SnWO5 (Pmn21)

This crystal was modelled from HfWO5 (Pmn21; itself made from Ta2O5 by substitution) by replacing Hf by Sn.

Method
LDA: plane-wave DFT (VASP), gave the structure
HSE06@PBE: hybrid DFT (GPAW), at the LDA geometry
MACE-MPA-0: machine-learned potential, relaxed for itself

Computing times, on virtual CPUs of a shared server
Method | k-points | One run
LDA (VASP) | 9×9×3 | not given
TPSS (VASP) | 9×9×3 | not given
HSE06@PBE (GPAW) | 5×5×2 | 14 min on 8 CPUs
MACE-MPA-0 | n/a | under 1 s on 1 CPU
One run is the wall time to compute the 14-atom cell from scratch, at fixed geometry with those k-points, plus any analysis of its bands, orbitals and charges, which differs between methods.

The HSE06@PBE k-mesh misses a band edge, which was reached by a step of 0.10 eV along the LDA bands. Spin-orbit coupling is left out of the properties listed below, though the crystal holds W.

Properties
Property | Method and value
Band gap (eV) | LDA gives 0.59, HSE06@PBE gives 2.42
Formation energy (eV/atom) | LDA gives −2.127
Volume per atom (Å³) | LDA gives 13.78, MACE-MPA-0 gives 14.52
Bulk modulus (GPa) | MACE-MPA-0 gives 156

In LDA the gap is indirect; the valence edge is mainly O p; the conduction edge is mainly W d and O p.

Stability
At 0 K, MACE-MPA-0 finds it unstable, with imaginary vibration in a supercell of 56 atoms (down to 50i cm⁻¹).

Structure
The crystal is orthorhombic (Pmn21). Its primitive cell in extended XYZ format, in Å:
14
Lattice="0 -3.7789 0 0 0 3.8346 -13.3177 0 0" pbc="T T T"
O -11.069 -1.889 3.779
O -9.353 0 3.822
O -4.41 0 0.055
O -2.694 -1.889 0.013
O -1.791 0 1.902
O -4.653 -1.889 2.005
O -8.45 -1.889 1.932
O -6.489 -1.889 0.044
O -13.148 0 3.79
O -11.312 0 1.83
Sn -8.552 -1.889 0.018
Sn -1.893 0 3.817
W -11.365 0 3.617
W -4.707 -1.889 0.218